Relaxed structures: BiSb3Se6

In BiSb3Se6, one Sb atom in 9 (site 3 of 3) was replaced by Si, Ge or Cd. All runs used one cell of 30 atoms, in which the atoms and the lattice relaxed.

BiSb3Se6 (Cm), relaxed in r2SCAN+rVV10 (VASP):
{"group": "Cm", "cell": {"a": 7.034, "b": 4.061, "c": 19.543, "beta": 96.91}, "sites": [["Bi", "2a", 0.1994, 0, 0.5977], ["Sb", "2a", 0.1988, 0.5, 0.097], ["Sb", "2a", 0.3001, 0.5, 0.3998], ["Sb", "2a", 0.3014, 0, 0.9048], ["Se", "2a", 0.0002, 0, 0.0011], ["Se", "2a", 0.107, 0, 0.3211], ["Se", "2a", 0.1083, 0.5, 0.8259], ["Se", "2a", 0.3921, 0, 0.1761], ["Se", "2a", 0.3939, 0.5, 0.6805], ["Se", "2a", 0.4988, 0, 0.496]]}

Si substituting for Sb (site 3 of 3) in BiSb3Se6 (Cm), 1 in 9, spin-polarized, relaxed in r2SCAN+rVV10 (VASP):
30
Lattice="-0.0004 -6.9936 0.0006 -6.056 3.4964 -0.0012 2.0157 -1.1638 -19.4247" pbc="T T T"
Sb -2.021 -3.493 -17.578
Sb -4.042 0 -17.578
Sb -0.005 0.003 -17.577
Se -4.041 -2.327 -16.033
Se -0.006 -2.33 -16.032
Se -2.02 1.166 -16.036
Se -0.002 -4.662 -13.194
Se -2.019 -1.165 -13.194
Se -4.038 2.331 -13.202
Bi -2.012 -3.493 -11.58
Bi -4.038 -0.008 -11.581
Bi -0.009 0.005 -11.578
Se -4.039 -2.342 -9.589
Se 0.008 -2.324 -9.588
Se -2.03 1.172 -9.59
Sb -0.001 -4.661 -7.889
Sb -2.02 -1.166 -7.89
Si -4.039 2.332 -7.408
Se -2.205 -3.602 -6.34
Se 0.183 -0.105 -6.339
Se -4.039 0.214 -6.34
Se -4.038 -2.31 -3.444
Se -0.019 -2.341 -3.443
Se -1.998 1.154 -3.445
Sb 0 -4.664 -1.901
Sb -2.017 -1.165 -1.902
Sb -4.039 2.332 -1.9
Se -2.029 -3.503 -0.024
Se -4.038 0.012 -0.024
Se -6.046 3.491 -0.03

Si substituting for Sb (site 3 of 3) in BiSb3Se6 (Cm), 1 in 9, spin-polarized, relaxed in rev-vdW-DF2 (VASP):
30
Lattice="-0.0028 -7.0226 0.0012 -6.0775 3.5088 -0.0024 2.0198 -1.1661 -19.0962" pbc="T T T"
Sb -2.036 -3.506 -17.239
Sb -4.062 0.003 -17.24
Sb -0.008 0.004 -17.238
Se -4.062 -2.339 -15.666
Se -0.008 -2.335 -15.665
Se -2.036 1.175 -15.668
Se -0.002 -4.682 -13.053
Se -2.027 -1.171 -13.055
Se -4.055 2.341 -13.037
Bi -2.01 -3.502 -11.399
Bi -4.052 -0.022 -11.4
Bi -0.018 0.011 -11.397
Se -4.057 -2.393 -9.411
Se 0.042 -2.313 -9.409
Se -2.077 1.199 -9.407
Sb -0.004 -4.68 -7.659
Sb -2.029 -1.17 -7.66
Si -4.053 2.34 -7.45
Se -2.231 -3.624 -6.169
Se 0.196 -0.113 -6.17
Se -4.057 0.23 -6.171
Se -0.026 -2.357 -3.48
Se -4.052 -2.313 -3.481
Se -1.999 1.154 -3.483
Sb -0.001 -4.682 -1.907
Sb -2.026 -1.172 -1.908
Sb -4.05 2.338 -1.923
Se -2.041 -3.518 -0.026
Se -4.054 0.013 -0.027
Se -6.066 3.502 -0.026

Ge substituting for Sb (site 3 of 3) in BiSb3Se6 (Cm), 1 in 9, relaxed in r2SCAN+rVV10 (VASP):
30
Lattice="-0.0203 -6.9893 0.0095 -6.0224 3.477 -0.019 1.9616 -1.1325 -19.3169" pbc="T T T"
Sb -2.073 -3.469 -17.48
Sb -4.075 0.017 -17.489
Sb -0.054 0.031 -17.476
Se -4.087 -2.308 -15.935
Se -0.065 -2.296 -15.926
Se -2.062 1.19 -15.935
Se -4.027 2.325 -13.159
Se -0.023 -4.654 -13.14
Se -2.023 -1.165 -13.15
Bi -2.036 -3.485 -11.507
Bi -4.043 -0.007 -11.517
Bi -0.025 0.014 -11.507
Se -4.053 -2.345 -9.561
Se -0.016 -2.307 -9.552
Se -2.052 1.185 -9.558
Sb -0.059 -4.633 -7.704
Sb -2.06 -1.144 -7.713
Ge -4.06 2.344 -7.669
Se -2.142 -3.509 -6.225
Se 0.019 -0.011 -6.223
Se -4.075 0.097 -6.235
Se -4.001 -2.353 -3.472
Se 0.016 -2.348 -3.462
Se -1.973 1.139 -3.478
Sb 0.006 -4.673 -1.909
Sb -1.993 -1.181 -1.919
Sb -3.995 2.307 -1.932
Se -6.009 3.469 -0.062
Se -2.016 -3.504 -0.037
Se -4.016 -0.014 -0.047

Ge substituting for Sb (site 3 of 3) in BiSb3Se6 (Cm), 1 in 9, relaxed in rev-vdW-DF2 (VASP):
30
Lattice="-0.0252 -7.0371 0.0075 -6.0565 3.4967 -0.015 1.9816 -1.1441 -19.065" pbc="T T T"
Sb -2.077 -3.5 -17.216
Sb -4.089 0.009 -17.223
Sb -0.042 0.024 -17.213
Se -4.102 -2.333 -15.648
Se -0.056 -2.318 -15.641
Se -2.064 1.192 -15.648
Se -2.035 -1.175 -13.055
Se -4.049 2.338 -13.056
Se -0.026 -4.687 -13.047
Bi -2.047 -3.509 -11.39
Bi -4.066 -0.013 -11.398
Bi -0.026 0.015 -11.389
Se -4.078 -2.369 -9.441
Se -0.013 -2.321 -9.434
Se -2.067 1.193 -9.436
Sb -0.057 -4.668 -7.569
Sb -2.068 -1.157 -7.576
Ge -4.076 2.353 -7.553
Se -2.141 -3.533 -6.072
Se 0.012 -0.007 -6.072
Se -4.093 0.08 -6.08
Se -4.026 -2.373 -3.494
Se 0.017 -2.364 -3.487
Se -1.982 1.144 -3.501
Sb 0.003 -4.704 -1.913
Sb -2.006 -1.191 -1.921
Sb -4.016 2.319 -1.933
Se -6.043 3.489 -0.054
Se -2.028 -3.531 -0.034
Se -4.038 -0.018 -0.041

Cd substituting for Sb (site 3 of 3) in BiSb3Se6 (Cm), 1 in 9, relaxed in r2SCAN+rVV10 (VASP):
30
Lattice="-0.0116 -7.0119 0.0136 -6.055 3.4959 -0.0272 1.9526 -1.1273 -19.2288" pbc="T T T"
Sb -2.098 -3.47 -17.389
Sb -4.11 0.036 -17.402
Sb -0.073 0.042 -17.397
Se -4.116 -2.296 -15.859
Se -2.1 1.212 -15.855
Se -0.081 -2.299 -15.845
Se -0.032 -4.654 -13.101
Se -2.052 -1.162 -13.114
Se -4.057 2.342 -13.085
Bi -2.045 -3.485 -11.465
Bi -4.071 -0.002 -11.479
Bi -0.045 0.026 -11.472
Se -4.088 -2.382 -9.536
Se 0.007 -2.28 -9.522
Se -2.105 1.215 -9.539
Sb -0.056 -4.649 -7.664
Sb -2.069 -1.143 -7.678
Cd -4.084 2.358 -7.653
Se -2.024 -3.445 -6.211
Se -4.095 -0.041 -6.224
Se -0.114 0.066 -6.215
Se -4.018 -2.376 -3.454
Se 0.037 -2.345 -3.441
Se -2.007 1.159 -3.441
Sb 0.011 -4.685 -1.893
Sb -2.004 -1.183 -1.906
Sb -4.021 2.321 -1.912
Se -2.008 -3.513 -0.028
Se -4.028 -0.021 -0.042
Se -0.009 0.005 -0.025

Cd substituting for Sb (site 3 of 3) in BiSb3Se6 (Cm), 1 in 9, relaxed in rev-vdW-DF2 (VASP):
30
Lattice="-0.0152 -7.0616 0.0128 -6.0927 3.5176 -0.0256 1.9676 -1.136 -18.943" pbc="T T T"
Sb -2.112 -3.498 -17.1
Sb -4.135 0.034 -17.113
Sb -0.073 0.042 -17.105
Se -4.143 -2.314 -15.547
Se -0.083 -2.317 -15.534
Se -2.111 1.219 -15.543
Se -0.034 -4.689 -12.98
Se -2.064 -1.17 -12.993
Se -4.083 2.357 -12.967
Bi -2.058 -3.511 -11.324
Bi -4.096 -0.006 -11.337
Bi -0.043 0.025 -11.334
Se -4.112 -2.397 -9.394
Se 0.005 -2.302 -9.382
Se -2.121 1.224 -9.394
Sb -0.051 -4.687 -7.52
Sb -2.074 -1.157 -7.533
Cd -4.096 2.365 -7.489
Se -4.116 -0.033 -6.055
Se -0.088 0.051 -6.05
Se -2.045 -3.481 -6.042
Se -4.048 -2.394 -3.48
Se 0.034 -2.359 -3.467
Se -2.024 1.169 -3.467
Sb 0.004 -4.717 -1.902
Sb -2.02 -1.189 -1.915
Sb -4.052 2.339 -1.912
Se -2.024 -3.536 -0.028
Se -4.057 -0.023 -0.041
Se -0.012 0.007 -0.025
